Relaxed structures: Cs2TeCl4Br2

In Cs2TeCl4Br2, every Cs atom was replaced by Na, K, Rb or Tl. Each began in the structure of Cs2TeCl4Br2, and the atoms and the lattice relaxed within its symmetry.

Cs2TeCl4Br2 (I4/mmm), relaxed in HSE06 (VASP):
{"group": "I4/mmm", "cell": {"a": 7.754, "c": 10.752}, "sites": [["Br", "4e", 0, 0, 0.2513], ["Cl", "8h", 0.2316, 0.2316, 0], ["Cs", "4d", 0, 0.5, 0.25], ["Te", "2a", 0, 0, 0]]}

Cs2TeCl4Br2 (I4/mmm), relaxed in PBEsol (VASP):
{"group": "I4/mmm", "cell": {"a": 7.542, "c": 10.438}, "sites": [["Br", "4e", 0, 0, 0.259], ["Cl", "8h", 0.2387, 0.2387, 0], ["Cs", "4d", 0, 0.5, 0.25], ["Te", "2a", 0, 0, 0]]}

Cs2TeCl4Br2 (I4/mmm), relaxed in r2SCAN (VASP):
{"group": "I4/mmm", "cell": {"a": 7.645, "c": 10.569}, "sites": [["Br", "4e", 0, 0, 0.2571], ["Cl", "8h", 0.2364, 0.2364, 0], ["Cs", "4d", 0, 0.5, 0.25], ["Te", "2a", 0, 0, 0]]}

Cs2TeCl4Br2 (I4/mmm), relaxed in LDA (GPAW):
{"group": "I4/mmm", "cell": {"a": 7.308, "c": 10.082}, "sites": [["Br", "4e", 0, 0, 0.2657], ["Cl", "8h", 0.2445, 0.2445, 0], ["Cs", "4d", 0, 0.5, 0.25], ["Te", "2a", 0, 0, 0]]}

Cs2TeCl4Br2 (I4/mmm), relaxed in LAK (VASP):
{"group": "I4/mmm", "cell": {"a": 7.61, "c": 10.469}, "sites": [["Br", "4e", 0, 0, 0.2619], ["Cl", "8h", 0.2395, 0.2395, 0], ["Cs", "4d", 0, 0.5, 0.25], ["Te", "2a", 0, 0, 0]]}

Cs2TeCl4Br2 (I4/mmm), relaxed in OFR2 (VASP):
{"group": "I4/mmm", "cell": {"a": 7.489, "c": 10.379}, "sites": [["Br", "4e", 0, 0, 0.2604], ["Cl", "8h", 0.2406, 0.2406, 0], ["Cs", "4d", 0, 0.5, 0.25], ["Te", "2a", 0, 0, 0]]}

Cs2TeCl4Br2 (I4/mmm), relaxed in vdW-DF-cx (SIESTA):
{"group": "I4/mmm", "cell": {"a": 7.578, "c": 10.453}, "sites": [["Br", "4e", 0, 0, 0.2628], ["Cl", "8h", 0.2426, 0.2426, 0], ["Cs", "4d", 0, 0.5, 0.25], ["Te", "2a", 0, 0, 0]]}

Na2TeCl4Br2 (I4/mmm), unstable to distortion according to a learned potential, relaxed in PBEsol (VASP):
{"group": "I4/mmm", "cell": {"a": 6.98, "c": 10.536}, "sites": [["Br", "4e", 0, 0, 0.256], ["Cl", "8h", 0.2448, 0.2448, 0.5], ["Na", "4d", 0, 0.5, 0.25], ["Te", "2a", 0, 0, 0]]}

Na2TeCl4Br2 (I4/mmm), unstable to distortion according to a learned potential, relaxed in r2SCAN (VASP):
{"group": "I4/mmm", "cell": {"a": 7.037, "c": 10.698}, "sites": [["Br", "4e", 0, 0, 0.2533], ["Cl", "8h", 0.2463, 0.2463, 0.5], ["Na", "4d", 0, 0.5, 0.25], ["Te", "2a", 0, 0, 0]]}

Na2TeCl4Br2 (I4/mmm), unstable to distortion according to a learned potential, relaxed in OFR2 (VASP):
{"group": "I4/mmm", "cell": {"a": 6.903, "c": 10.542}, "sites": [["Br", "4e", 0, 0, 0.2554], ["Cl", "8h", 0.2426, 0.2426, 0.5], ["Na", "4d", 0, 0.5, 0.25], ["Te", "2a", 0, 0, 0]]}

Na2TeCl4Br2 (I4/mmm), unstable to distortion according to a learned potential, relaxed in vdW-DF-cx (SIESTA):
{"group": "I4/mmm", "cell": {"a": 7.046, "c": 10.632}, "sites": [["Br", "4e", 0, 0, 0.2574], ["Cl", "8h", 0.2424, 0.2424, 0.5], ["Na", "4d", 0, 0.5, 0.25], ["Te", "2a", 0, 0, 0]]}

K2TeCl4Br2 (I4/mmm), unstable to distortion according to a learned potential, relaxed in HSE06 (VASP):
{"group": "I4/mmm", "cell": {"a": 7.357, "c": 10.67}, "sites": [["Br", "4e", 0, 0, 0.2526], ["Cl", "8h", 0.2429, 0.2429, 0], ["K", "4d", 0, 0.5, 0.25], ["Te", "2a", 0, 0, 0]]}

K2TeCl4Br2 (I4/mmm), unstable to distortion according to a learned potential, relaxed in PBEsol (VASP):
{"group": "I4/mmm", "cell": {"a": 7.206, "c": 10.442}, "sites": [["Br", "4e", 0, 0, 0.2583], ["Cl", "8h", 0.2486, 0.2486, 0], ["K", "4d", 0, 0.5, 0.25], ["Te", "2a", 0, 0, 0]]}

K2TeCl4Br2 (I4/mmm), unstable to distortion according to a learned potential, relaxed in r2SCAN (VASP):
{"group": "I4/mmm", "cell": {"a": 7.253, "c": 10.578}, "sites": [["Br", "4e", 0, 0, 0.256], ["Cl", "8h", 0.2476, 0.2476, 0], ["K", "4d", 0, 0.5, 0.25], ["Te", "2a", 0, 0, 0]]}

K2TeCl4Br2 (I4/mmm), unstable to distortion according to a learned potential, relaxed in OFR2 (VASP):
{"group": "I4/mmm", "cell": {"a": 7.123, "c": 10.427}, "sites": [["Br", "4e", 0, 0, 0.2582], ["Cl", "8h", 0.2488, 0.2488, 0.5], ["K", "4d", 0, 0.5, 0.25], ["Te", "2a", 0, 0, 0]]}

K2TeCl4Br2 (I4/mmm), unstable to distortion according to a learned potential, relaxed in vdW-DF-cx (SIESTA):
{"group": "I4/mmm", "cell": {"a": 7.274, "c": 10.523}, "sites": [["Br", "4e", 0, 0, 0.2602], ["Cl", "8h", 0.2487, 0.2487, 0.5], ["K", "4d", 0, 0.5, 0.25], ["Te", "2a", 0, 0, 0]]}

Rb2TeCl4Br2 (I4/mmm), unstable to distortion according to a learned potential, relaxed in PBEsol (VASP):
{"group": "I4/mmm", "cell": {"a": 7.338, "c": 10.415}, "sites": [["Br", "4e", 0, 0, 0.2592], ["Cl", "8h", 0.2447, 0.2447, 0], ["Rb", "4d", 0, 0.5, 0.25], ["Te", "2a", 0, 0, 0]]}

Rb2TeCl4Br2 (I4/mmm), unstable to distortion according to a learned potential, relaxed in r2SCAN (VASP):
{"group": "I4/mmm", "cell": {"a": 7.401, "c": 10.543}, "sites": [["Br", "4e", 0, 0, 0.2571], ["Cl", "8h", 0.2434, 0.2434, 0], ["Rb", "4d", 0, 0.5, 0.25], ["Te", "2a", 0, 0, 0]]}

Rb2TeCl4Br2 (I4/mmm), unstable to distortion according to a learned potential, relaxed in OFR2 (VASP):
{"group": "I4/mmm", "cell": {"a": 7.265, "c": 10.381}, "sites": [["Br", "4e", 0, 0, 0.2596], ["Cl", "8h", 0.2471, 0.2471, 0], ["Rb", "4d", 0, 0.5, 0.25], ["Te", "2a", 0, 0, 0]]}

Rb2TeCl4Br2 (I4/mmm), unstable to distortion according to a learned potential, relaxed in vdW-DF-cx (SIESTA):
{"group": "I4/mmm", "cell": {"a": 7.401, "c": 10.484}, "sites": [["Br", "4e", 0, 0, 0.2615], ["Cl", "8h", 0.2477, 0.2477, 0], ["Rb", "4d", 0, 0.5, 0.25], ["Te", "2a", 0, 0, 0]]}

Tl2TeCl4Br2 (I4/mmm), unstable to distortion according to a learned potential, relaxed in LDA (GPAW):
{"group": "I4/mmm", "cell": {"a": 6.898, "c": 10.189}, "sites": [["Br", "4e", 0, 0, 0.2621], ["Cl", "8h", 0.2433, 0.2433, 0.5], ["Te", "2a", 0, 0, 0], ["Tl", "4d", 0, 0.5, 0.25]]}

Tl2TeCl4Br2 (I4/mmm), unstable to distortion according to a learned potential, relaxed in LAK (VASP):
{"group": "I4/mmm", "cell": {"a": 7.283, "c": 10.583}, "sites": [["Br", "4e", 0, 0, 0.2587], ["Cl", "8h", 0.2488, 0.2488, 0], ["Te", "2a", 0, 0, 0], ["Tl", "4d", 0, 0.5, 0.25]]}

Tl2TeCl4Br2 (I4/mmm), unstable to distortion according to a learned potential, relaxed in OFR2 (VASP):
{"group": "I4/mmm", "cell": {"a": 7.087, "c": 10.412}, "sites": [["Br", "4e", 0, 0, 0.2588], ["Cl", "8h", 0.2476, 0.2476, 0.5], ["Te", "2a", 0, 0, 0], ["Tl", "4d", 0, 0.5, 0.25]]}

Tl2TeCl4Br2 (I4/mmm), unstable to distortion according to a learned potential, relaxed in vdW-DF-cx (SIESTA):
{"group": "I4/mmm", "cell": {"a": 7.179, "c": 10.484}, "sites": [["Br", "4e", 0, 0, 0.2613], ["Cl", "8h", 0.2458, 0.2458, 0.5], ["Te", "2a", 0, 0, 0], ["Tl", "4d", 0, 0.5, 0.25]]}

Tl2TeCl4Br2 (I4/mmm), held on the lattice of Cs2TeCl4Br2, relaxed in HSE06 (VASP):
{"group": "I4/mmm", "cell": {"a": 7.755, "c": 10.766}, "sites": [["Br", "4e", 0, 0, 0.2513], ["Cl", "8h", 0.2317, 0.2317, 0], ["Te", "2a", 0, 0, 0], ["Tl", "4d", 0, 0.5, 0.25]]}

Tl2TeCl4Br2 (I4/mmm), held on the lattice of Cs2TeCl4Br2, relaxed in PBEsol (VASP):
{"group": "I4/mmm", "cell": {"a": 7.542, "c": 10.439}, "sites": [["Br", "4e", 0, 0, 0.2594], ["Cl", "8h", 0.239, 0.239, 0], ["Te", "2a", 0, 0, 0], ["Tl", "4d", 0, 0.5, 0.25]]}

Tl2TeCl4Br2 (I4/mmm), held on the lattice of Cs2TeCl4Br2, relaxed in r2SCAN (VASP):
{"group": "I4/mmm", "cell": {"a": 7.646, "c": 10.572}, "sites": [["Br", "4e", 0, 0, 0.2574], ["Cl", "8h", 0.2366, 0.2366, 0], ["Te", "2a", 0, 0, 0], ["Tl", "4d", 0, 0.5, 0.25]]}

Tl2TeCl4Br2 (I4/mmm), held on the lattice of Cs2TeCl4Br2, relaxed in OFR2 (VASP):
{"group": "I4/mmm", "cell": {"a": 7.491, "c": 10.377}, "sites": [["Br", "4e", 0, 0, 0.2607], ["Cl", "8h", 0.2407, 0.2407, 0], ["Te", "2a", 0, 0, 0], ["Tl", "4d", 0, 0.5, 0.25]]}

Tl2TeCl4Br2 (I4/mmm), held on the lattice of Cs2TeCl4Br2, relaxed in vdW-DF-cx (SIESTA):
{"group": "I4/mmm", "cell": {"a": 7.577, "c": 10.453}, "sites": [["Br", "4e", 0, 0, 0.2631], ["Cl", "8h", 0.2429, 0.2429, 0], ["Te", "2a", 0, 0, 0], ["Tl", "4d", 0, 0.5, 0.25]]}
